Relaxed structures: MnGa

Biaxial strain was applied to MnGa in the (001) plane. Positive strain is tensile. The atoms and the rest of the lattice relaxed, so that the only stress is the imposed one.

MnGa (P4/mmm), +0.5% biaxial strain in the (001) plane, spin-polarized, relaxed in PBEsol (GPAW):
{"group": "P4/mmm", "cell": {"a": 2.7, "c": 3.558}, "sites": [["Ga", "1a", 0, 0, 0], ["Mn", "1d", 0.5, 0.5, 0.5]]}

MnGa (P4/mmm), +1% biaxial strain in the (001) plane, spin-polarized, relaxed in PBEsol (GPAW):
{"group": "P4/mmm", "cell": {"a": 2.714, "c": 3.535}, "sites": [["Ga", "1a", 0, 0, 0], ["Mn", "1d", 0.5, 0.5, 0.5]]}

MnGa (P4/mmm), +1.5% biaxial strain in the (001) plane, spin-polarized, relaxed in PBEsol (GPAW):
{"group": "P4/mmm", "cell": {"a": 2.727, "c": 3.508}, "sites": [["Ga", "1a", 0, 0, 0], ["Mn", "1d", 0.5, 0.5, 0.5]]}

MnGa (P4/mmm), +1.5% biaxial strain in the (001) plane, other dimensions held, spin-polarized, relaxed in PBEsol (GPAW):
{"group": "P4/mmm", "cell": {"a": 2.727, "c": 3.579}, "sites": [["Ga", "1a", 0, 0, 0], ["Mn", "1d", 0.5, 0.5, 0.5]]}
